MnGeO2 (C2/m)

This crystal was built from SnGeO2 (Cm; itself made from SnO by substitution) by replacing Sn by Mn.

How was it computed?
Structure relaxed by rev-vdW-DF2 in the program VASP.

Computing times, on virtual CPUs of a shared server
Method | k-points | One run
rev-vdW-DF2 (VASP) | 11×11×3 | 3.2 min on 6 CPUs
One run is the wall time to compute the 8-atom cell from scratch, at fixed geometry with those k-points, plus any analysis of its bands, orbitals and charges, which differs between methods.

The cell's proportions changed by 50% as it relaxed. A machine-learned potential finds that this structure, once disturbed, distorts and gains at least 40 meV per atom. The density of states is a broadened average over interpolated bands, and can be 20% or more from the value at the Fermi level itself. rev-vdW-DF2 often misses the gap of magnetic compounds like this one. The formation energy's elemental references include antiferromagnetic fcc Mn. The spins were started parallel, and another order may lie lower.

Where are the atoms?
The crystal is monoclinic (C2/m). Its primitive cell in extended XYZ format, in Å:
8
Lattice="2.153 -2.1257 0.4683 2.153 2.1257 0.4683 2.1768 0 11.1391" pbc="T T T"
O 2.636 0 0.68
O 3.688 0 6.63
O 4.322 0 3.279
O 5.446 0 8.467
Ge 1.359 0 5.519
Ge 3.469 0 8.642
Mn 0.486 0 0.179
Mn 2.166 0 2.842

What does the calculation predict?
Method | Formation energy (eV/atom) | Spin moment per atom (μB) | Volume per atom (Å³) | Density of states at E_F (states/eV per atom)
rev-vdW-DF2 | −1.182 | 1.16 | 12.20 | 0.23

It has no band gap in rev-vdW-DF2, and the states at the Fermi level are mainly Mn d.